Relaxed structures: TiSiC2

In strained TiSiC2, one Ti atom in 16 was replaced by Sc, Zr or Hf. All runs used one cell of 64 atoms, in which the atoms and the lattice normal to the strained plane relaxed.

TiSiC2 (R3m), under -1% of biaxial strain in the (0001) plane (on the ordered crystal's own axes), relaxed in r2SCAN+rVV10:
{"group": "R3m", "cell": {"a": 3.138, "c": 16.102}, "sites": [["C", "3a", 0, 0, 0.5056], ["C", "3a", 0, 0, 0.9929], ["Si", "3a", 0, 0, 0.8752], ["Ti", "3a", 0, 0, 0.3763]]}

Sc substituting for Ti in TiSiC2 (R3m), under -1% of biaxial strain in the (0001) plane (on the ordered crystal's own axes), 1 in 16, relaxed in PBEsol:
{"group": "R3m", "cell": {"a": 12.551, "c": 16.141}, "sites": [["C", "3a", 0, 0, 0.5073], ["C", "3a", 0, 0, 0.9881], ["C", "9b", 0.0833, 0.1666, 0.6614], ["C", "9b", 0.0894, 0.1788, 0.1758], ["C", "9b", 0.1665, 0.0833, 0.3283], ["C", "9b", 0.167, 0.0835, 0.8388], ["C", "9b", 0.1672, 0.3343, 0.8405], ["C", "9b", 0.1672, 0.3344, 0.3289], ["C", "18c", 0.001, 0.2494, 0.5077], ["C", "18c", 0.0838, 0.4171, 0.6608], ["Sc", "3a", 0, 0, 0.123], ["Si", "3a", 0, 0, 0.6252], ["Si", "9b", 0.084, 0.1679, 0.2922], ["Si", "9b", 0.1667, 0.3334, 0.9583], ["Si", "9b", 0.1667, 0.0834, 0.9568], ["Si", "18c", 0.0002, 0.25, 0.6254], ["Ti", "9b", 0.0003, 0.5002, 0.1234], ["Ti", "9b", 0.0837, 0.1673, 0.7896], ["Ti", "9b", 0.1664, 0.0832, 0.457], ["Ti", "18c", 0.0007, 0.2523, 0.1234]]}

Sc substituting for Ti in TiSiC2 (R3m), under -1% of biaxial strain in the (0001) plane (on the ordered crystal's own axes), 1 in 16, relaxed in r2SCAN+rVV10:
{"group": "R3m", "cell": {"a": 12.551, "c": 16.173}, "sites": [["C", "3a", 0, 0, 0.5076], ["C", "3a", 0, 0, 0.9872], ["C", "9b", 0.0833, 0.1666, 0.6613], ["C", "9b", 0.0891, 0.1782, 0.1761], ["C", "9b", 0.1666, 0.0833, 0.3282], ["C", "9b", 0.1671, 0.3343, 0.8408], ["C", "9b", 0.1672, 0.0836, 0.8389], ["C", "9b", 0.1672, 0.3344, 0.3286], ["C", "18c", 0.0009, 0.2495, 0.5079], ["C", "18c", 0.0838, 0.4171, 0.6607], ["Sc", "3a", 0, 0, 0.1223], ["Si", "3a", 0, 0, 0.6251], ["Si", "9b", 0.0839, 0.1678, 0.292], ["Si", "9b", 0.1667, 0.3334, 0.9581], ["Si", "9b", 0.167, 0.0835, 0.9564], ["Si", "18c", 0.0003, 0.25, 0.6251], ["Ti", "9b", 0.0005, 0.5002, 0.1235], ["Ti", "9b", 0.0837, 0.1674, 0.7898], ["Ti", "9b", 0.1665, 0.0832, 0.4573], ["Ti", "18c", 0.0007, 0.252, 0.1237]]}

Zr substituting for Ti in TiSiC2 (R3m), under -1% of biaxial strain in the (0001) plane (on the ordered crystal's own axes), 1 in 16, relaxed in PBEsol:
{"group": "R3m", "cell": {"a": 12.551, "c": 16.15}, "sites": [["C", "3a", 0, 0, 0.5074], ["C", "3a", 0, 0, 0.9878], ["C", "9b", 0.0833, 0.1666, 0.6614], ["C", "9b", 0.0884, 0.1767, 0.1758], ["C", "9b", 0.1667, 0.0833, 0.3283], ["C", "9b", 0.167, 0.0835, 0.8387], ["C", "9b", 0.167, 0.334, 0.8402], ["C", "9b", 0.1671, 0.3343, 0.3288], ["C", "18c", 0, 0.2495, 0.9944], ["C", "18c", 0.001, 0.2494, 0.5077], ["Si", "3a", 0, 0, 0.6252], ["Si", "9b", 0.084, 0.1679, 0.293], ["Si", "9b", 0.1667, 0.3334, 0.9581], ["Si", "9b", 0.1675, 0.0837, 0.9561], ["Si", "18c", 0.0002, 0.2499, 0.6254], ["Ti", "9b", 0.0004, 0.5002, 0.1235], ["Ti", "9b", 0.0835, 0.167, 0.7895], ["Ti", "9b", 0.1663, 0.0832, 0.4572], ["Ti", "18c", 0.0005, 0.2528, 0.1235], ["Zr", "3a", 0, 0, 0.1221]]}

Zr substituting for Ti in TiSiC2 (R3m), under -1% of biaxial strain in the (0001) plane (on the ordered crystal's own axes), 1 in 16, relaxed in r2SCAN+rVV10:
{"group": "R3m", "cell": {"a": 12.551, "c": 16.179}, "sites": [["C", "3a", 0, 0, 0.5076], ["C", "3a", 0, 0, 0.9875], ["C", "9b", 0.0833, 0.1666, 0.6612], ["C", "9b", 0.0883, 0.1766, 0.176], ["C", "9b", 0.1667, 0.0833, 0.3281], ["C", "9b", 0.167, 0.334, 0.8404], ["C", "9b", 0.1671, 0.0835, 0.8389], ["C", "9b", 0.1671, 0.3343, 0.3286], ["C", "18c", 0, 0.2495, 0.9942], ["C", "18c", 0.0011, 0.2494, 0.5079], ["Si", "3a", 0, 0, 0.625], ["Si", "9b", 0.084, 0.168, 0.2928], ["Si", "9b", 0.1667, 0.3333, 0.9579], ["Si", "9b", 0.1674, 0.0837, 0.9559], ["Si", "18c", 0.0002, 0.2499, 0.6252], ["Ti", "9b", 0.0004, 0.5002, 0.1237], ["Ti", "9b", 0.0835, 0.167, 0.7897], ["Ti", "9b", 0.1663, 0.0832, 0.4574], ["Ti", "18c", 0.0006, 0.2528, 0.1238], ["Zr", "3a", 0, 0, 0.122]]}

Hf substituting for Ti in TiSiC2 (R3m), under -1% of biaxial strain in the (0001) plane (on the ordered crystal's own axes), 1 in 16, relaxed in PBEsol:
{"group": "R3m", "cell": {"a": 12.551, "c": 16.137}, "sites": [["C", "3a", 0, 0, 0.5073], ["C", "3a", 0, 0, 0.9892], ["C", "9b", 0.0833, 0.1666, 0.6614], ["C", "9b", 0.0879, 0.1757, 0.1754], ["C", "9b", 0.1666, 0.0833, 0.3282], ["C", "9b", 0.1668, 0.0834, 0.839], ["C", "9b", 0.1669, 0.3339, 0.8402], ["C", "9b", 0.1671, 0.3342, 0.3287], ["C", "18c", 0, 0.2496, 0.9944], ["C", "18c", 0.001, 0.2495, 0.5076], ["Hf", "3a", 0, 0, 0.1225], ["Si", "3a", 0, 0, 0.6252], ["Si", "9b", 0.0839, 0.1678, 0.2927], ["Si", "9b", 0.1667, 0.3334, 0.9581], ["Si", "9b", 0.1674, 0.0837, 0.9565], ["Si", "18c", 0.0002, 0.2499, 0.6253], ["Ti", "9b", 0.0003, 0.5001, 0.1235], ["Ti", "9b", 0.0835, 0.167, 0.7896], ["Ti", "9b", 0.1663, 0.0831, 0.4571], ["Ti", "18c", 0.0005, 0.2526, 0.1235]]}

Hf substituting for Ti in TiSiC2 (R3m), under -1% of biaxial strain in the (0001) plane (on the ordered crystal's own axes), 1 in 16, relaxed in r2SCAN+rVV10:
{"group": "R3m", "cell": {"a": 12.551, "c": 16.165}, "sites": [["C", "3a", 0, 0, 0.5075], ["C", "3a", 0, 0, 0.9891], ["C", "9b", 0.0833, 0.1666, 0.6612], ["C", "9b", 0.0876, 0.1753, 0.1755], ["C", "9b", 0.1666, 0.0833, 0.3279], ["C", "9b", 0.1669, 0.0835, 0.8393], ["C", "9b", 0.1669, 0.3339, 0.8404], ["C", "9b", 0.1671, 0.3342, 0.3284], ["C", "18c", 0, 0.2496, 0.9942], ["C", "18c", 0.001, 0.2495, 0.5078], ["Hf", "3a", 0, 0, 0.1225], ["Si", "3a", 0, 0, 0.625], ["Si", "9b", 0.0839, 0.1679, 0.2924], ["Si", "9b", 0.1667, 0.3334, 0.958], ["Si", "9b", 0.1673, 0.0836, 0.9563], ["Si", "18c", 0.0002, 0.2499, 0.6251], ["Ti", "9b", 0.0003, 0.5001, 0.1237], ["Ti", "9b", 0.0835, 0.1669, 0.7899], ["Ti", "9b", 0.1663, 0.0832, 0.4573], ["Ti", "18c", 0.0005, 0.2526, 0.1237]]}
